Crystal record: C16H22Br6F2N2Pb (P-1)

C16H22Br6F2N2Pb was built from C16H22Br6F2N2Sn (P-1) by replacing Sn by Pb.

How was it computed?
We optimised the atoms and lattice with plane-wave HSE06+D3 in VASP, keeping the symmetry. For comparison we relaxed it with r2SCAN+D3(BJ) (our DFT code).

Computing times, on virtual CPUs of a shared AMD EPYC server
Method | k-points | One run
HSE06+D3 (VASP) | 2×2×2 | not given
r2SCAN+D3(BJ) (our DFT code) | 3×3×2 | 69 s on 2 CPUs
r2SCAN+rVV10 (our DFT code) | 3×3×2 | 39 s on 2 CPUs
One run is the wall time to compute the 49-atom cell from scratch, at fixed geometry with those k-points, plus any analysis of its bands, orbitals and charges, which differs between methods. Semilocal runs correct the energies, forces and stresses of HSE06+D3 (VASP) for a coarse k-mesh, and a single run's time leaves them out.

Spin-orbit coupling is left out of the properties listed below, though the crystal holds Pb. The formation energy's elemental references include the Br2 molecule and diamond-cubic C. HSE06+D3 (VASP): In tests on layered crystals, this functional mostly had a layer's own lattice within 1%, but put the layers 2 to 3% too far apart. The HSE06+D3 k-mesh is coarse, which can put its gap about 0.05 eV off.

What does the calculation predict?
Property | Method and value
Band gap (eV) | HSE06+D3 gives 2.15, r2SCAN+D3(BJ) gives 1.32
Formation energy (eV/atom) | r2SCAN+D3(BJ) gives −0.355
Volume per atom (Å³) | HSE06+D3 gives 12.81, r2SCAN+D3(BJ) gives 12.45

In HSE06+D3 the gap is nearly direct; the conduction edge is mainly Br p and Pb s. BEEF-vdW in the program VASP disagrees on the volume per atom, giving 13.97 Å³. Local-orbital LDA in the program SIESTA disagrees on the volume per atom, giving 11.36 Å³. The hybrid M08-HX in the program VASP has no result, as it failed a test of convergence.

What is known of its stability?
At 0 K, rVV10 in our DFT code finds a vibration that is very soft or unstable.

Where are the atoms?
The crystal is triclinic (P-1). Its primitive cell in POSCAR format:
C16H22Br6F2N2Pb
1.0
7.3454 0.1822 -0.0212
-2.9821 7.6272 0.0408
-0.7856 -0.8114 11.0936
H C N F Br Pb
22 16 2 2 6 1
Direct
0.7247 0.1668 0.3083
0.2753 0.8332 0.6917
0.5106 0.1251 0.3574
0.4894 0.8749 0.6426
0.453 0.3364 0.9968
0.547 0.6636 0.0032
0.3716 0.1674 0.1646
0.6284 0.8326 0.8354
0.4575 0.9907 0.1708
0.5425 0.0093 0.8292
0.9725 0.384 0.8267
0.0275 0.616 0.1733
0.7356 0.4567 0.2584
0.2644 0.5433 0.7416
0.7296 0.4196 0.4144
0.2704 0.5804 0.5856
0.5137 0.4125 0.327
0.4863 0.5875 0.673
0.6696 0.4522 0.8369
0.3304 0.5478 0.1631
0.8414 0.0799 0.1317
0.1586 0.9201 0.8683
0.6333 0.2043 0.077
0.3667 0.7957 0.923
0.5863 0.3084 0.993
0.4137 0.6916 0.007
0.5021 0.1323 0.1733
0.4979 0.8677 0.8267
0.8767 0.3355 0.8962
0.1233 0.6645 0.1038
0.6481 0.385 0.3262
0.3519 0.615 0.6738
0.9203 0.2322 0.9807
0.0797 0.7678 0.0193
0.7071 0.3725 0.9029
0.2929 0.6275 0.0971
0.8018 0.1638 0.0699
0.1982 0.8362 0.9301
0.5998 0.1966 0.2969
0.4002 0.8034 0.7031
0.0862 0.1966 0.9764
0.9138 0.8034 0.0236
0.2477 0.8635 0.4069
0.7523 0.1365 0.5931
0.2759 0.1718 0.6775
0.7241 0.8282 0.3225
0.1113 0.2787 0.3608
0.8887 0.7213 0.6392
0 0 0.5